Relaxed structures: GeSb4Se7

A uniaxial stress strained GeSb4Se7 along [1-100]. Positive strain is tensile. Indices refer to the conventional cell of the ordered crystal (P-3m1). The atoms and the rest of the lattice relaxed, so that the only stress is the imposed one.

GeSb4Se7 (P-3m1), relaxed in SCAN+rVV10 (VASP):
{"group": "P-3m1", "cell": {"a": 4.025, "c": 22.491}, "sites": [["Ge", "1a", 0, 0, 0], ["Sb", "2d", "1/3", "2/3", 0.1548], ["Sb", "2d", "1/3", "2/3", 0.4164], ["Se", "1b", 0, 0, 0.5], ["Se", "2c", 0, 0, 0.2239], ["Se", "2d", "1/3", "2/3", 0.653], ["Se", "2d", "1/3", "2/3", 0.9296]]}

GeSb4Se7 (P-3m1), +0.5% uniaxial strain along [1-100], relaxed in r2SCAN+rVV10 (VASP):
{"group": "C2/m", "cell": {"a": 6.996, "b": 4.014, "c": 22.492, "beta": 90.16}, "sites": [["Ge", "2a", 0, 0, 0], ["Sb", "4i", 0.1663, 0.5, 0.1546], ["Sb", "4i", 0.167, 0.5, 0.4166], ["Se", "2c", 0, 0, 0.5], ["Se", "4i", 0, 0, 0.2231], ["Se", "4i", 0.1666, 0.5, 0.6524], ["Se", "4i", 0.1666, 0.5, 0.9297]]}

GeSb4Se7 (P-3m1), +0.5% uniaxial strain along [1-100], relaxed in rev-vdW-DF2 (VASP):
{"group": "C2/m", "cell": {"a": 7.047, "b": 4.043, "c": 22.158, "beta": 90.16}, "sites": [["Ge", "2a", 0, 0, 0], ["Sb", "4i", 0.1666, 0.5, 0.1575], ["Sb", "4i", 0.1668, 0.5, 0.4152], ["Se", "2c", 0, 0, 0.5], ["Se", "4i", 0.0001, 0, 0.2281], ["Se", "4i", 0.1666, 0.5, 0.928], ["Se", "4i", 0.1666, 0.5, 0.6558]]}

GeSb4Se7 (P-3m1), +0.5% uniaxial strain along [1-100], relaxed in SCAN+rVV10 (VASP):
{"group": "C2/m", "cell": {"a": 7.006, "b": 4.02, "c": 22.449, "beta": 90.14}, "sites": [["Ge", "2a", 0, 0, 0], ["Sb", "4i", 0.1662, 0.5, 0.1549], ["Sb", "4i", 0.1671, 0.5, 0.4164], ["Se", "2c", 0, 0, 0.5], ["Se", "4i", 0.0002, 0, 0.7761], ["Se", "4i", 0.1664, 0.5, 0.653], ["Se", "4i", 0.1666, 0.5, 0.9296]]}

GeSb4Se7 (P-3m1), +1% uniaxial strain along [1-100], relaxed in r2SCAN+rVV10 (VASP):
{"group": "C2/m", "cell": {"a": 7.031, "b": 4.009, "c": 22.449, "beta": 90.32}, "sites": [["Ge", "2a", 0, 0, 0], ["Sb", "4i", 0.1661, 0.5, 0.1546], ["Sb", "4i", 0.1674, 0.5, 0.4166], ["Se", "2c", 0, 0, 0.5], ["Se", "4i", 0.0001, 0, 0.2232], ["Se", "4i", 0.1664, 0.5, 0.9296], ["Se", "4i", 0.1665, 0.5, 0.6524]]}

GeSb4Se7 (P-3m1), +1% uniaxial strain along [1-100], relaxed in rev-vdW-DF2 (VASP):
{"group": "C2/m", "cell": {"a": 7.082, "b": 4.039, "c": 22.114, "beta": 90.33}, "sites": [["Ge", "2a", 0, 0, 0], ["Sb", "4i", 0.1665, 0.5, 0.1576], ["Sb", "4i", 0.1671, 0.5, 0.4151], ["Se", "2c", 0, 0, 0.5], ["Se", "4i", 0.0003, 0, 0.2282], ["Se", "4i", 0.1664, 0.5, 0.928], ["Se", "4i", 0.1666, 0.5, 0.6559]]}

GeSb4Se7 (P-3m1), +1% uniaxial strain along [1-100], relaxed in SCAN+rVV10 (VASP):
{"group": "C2/m", "cell": {"a": 7.041, "b": 4.016, "c": 22.404, "beta": 90.28}, "sites": [["Ge", "2a", 0, 0, 0], ["Sb", "4i", 0.1657, 0.5, 0.1549], ["Sb", "4i", 0.1676, 0.5, 0.4164], ["Se", "2c", 0, 0, 0.5], ["Se", "4i", 0.0004, 0, 0.776], ["Se", "4i", 0.1661, 0.5, 0.6531], ["Se", "4i", 0.1666, 0.5, 0.9295]]}

GeSb4Se7 (P-3m1), +1.5% uniaxial strain along [1-100], relaxed in r2SCAN+rVV10 (VASP):
{"group": "C2/m", "cell": {"a": 7.066, "b": 4.005, "c": 22.403, "beta": 90.47}, "sites": [["Ge", "2a", 0, 0, 0], ["Sb", "4i", 0.1659, 0.5, 0.1547], ["Sb", "4i", 0.1678, 0.5, 0.4166], ["Se", "2c", 0, 0, 0.5], ["Se", "4i", 0.0001, 0, 0.2233], ["Se", "4i", 0.1662, 0.5, 0.6524], ["Se", "4i", 0.1663, 0.5, 0.9296]]}

GeSb4Se7 (P-3m1), +1.5% uniaxial strain along [1-100], relaxed in rev-vdW-DF2 (VASP):
{"group": "C2/m", "cell": {"a": 7.117, "b": 4.034, "c": 22.068, "beta": 90.49}, "sites": [["Ge", "2a", 0, 0, 0], ["Sb", "4i", 0.1664, 0.5, 0.1577], ["Sb", "4i", 0.1672, 0.5, 0.4151], ["Se", "2c", 0, 0, 0.5], ["Se", "4i", 0.0004, 0, 0.2283], ["Se", "4i", 0.1663, 0.5, 0.928], ["Se", "4i", 0.1666, 0.5, 0.6559]]}

GeSb4Se7 (P-3m1), +1.5% uniaxial strain along [1-100], relaxed in SCAN+rVV10 (VASP):
{"group": "C2/m", "cell": {"a": 7.075, "b": 4.011, "c": 22.359, "beta": 90.41}, "sites": [["Ge", "2a", 0, 0, 0], ["Sb", "4i", 0.1651, 0.5, 0.155], ["Sb", "4i", 0.1681, 0.5, 0.4163], ["Se", "2c", 0, 0, 0.5], ["Se", "4i", 0.0006, 0, 0.776], ["Se", "4i", 0.1658, 0.5, 0.6531], ["Se", "4i", 0.1666, 0.5, 0.9295]]}

GeSb4Se7 (P-3m1), +1.5% uniaxial strain along [1-100], other dimensions held, relaxed in r2SCAN+rVV10 (VASP):
{"group": "C2/m", "cell": {"a": 7.066, "b": 4.019, "c": 22.538, "beta": 90.0}, "sites": [["Ge", "2a", 0, 0, 0], ["Sb", "4i", 0.1631, 0.5, 0.846], ["Sb", "4i", 0.1689, 0.5, 0.5831], ["Se", "2c", 0, 0, 0.5], ["Se", "4i", 0.0037, 0, 0.2221], ["Se", "4i", 0.1639, 0.5, 0.3484], ["Se", "4i", 0.1675, 0.5, 0.0701]]}

GeSb4Se7 (P-3m1), +1.5% uniaxial strain along [1-100], other dimensions held, relaxed in rev-vdW-DF2 (VASP):
{"group": "C2/m", "cell": {"a": 7.117, "b": 4.048, "c": 22.202, "beta": 90.0}, "sites": [["Ge", "2a", 0, 0, 0], ["Sb", "4i", 0.1642, 0.5, 0.8429], ["Sb", "4i", 0.1685, 0.5, 0.5845], ["Se", "2c", 0, 0, 0.5], ["Se", "4i", 0.0029, 0, 0.2272], ["Se", "4i", 0.1642, 0.5, 0.345], ["Se", "4i", 0.1672, 0.5, 0.0718]]}

GeSb4Se7 (P-3m1), +1.5% uniaxial strain along [1-100], other dimensions held, relaxed in SCAN+rVV10 (VASP):
{"group": "C2/m", "cell": {"a": 7.075, "b": 4.025, "c": 22.493, "beta": 90.0}, "sites": [["Ge", "2a", 0, 0, 0], ["Sb", "4i", 0.1635, 0.5, 0.8456], ["Sb", "4i", 0.1686, 0.5, 0.5833], ["Se", "2c", 0, 0, 0.5], ["Se", "4i", 0.0033, 0, 0.223], ["Se", "4i", 0.1643, 0.5, 0.3477], ["Se", "4i", 0.1672, 0.5, 0.0703]]}
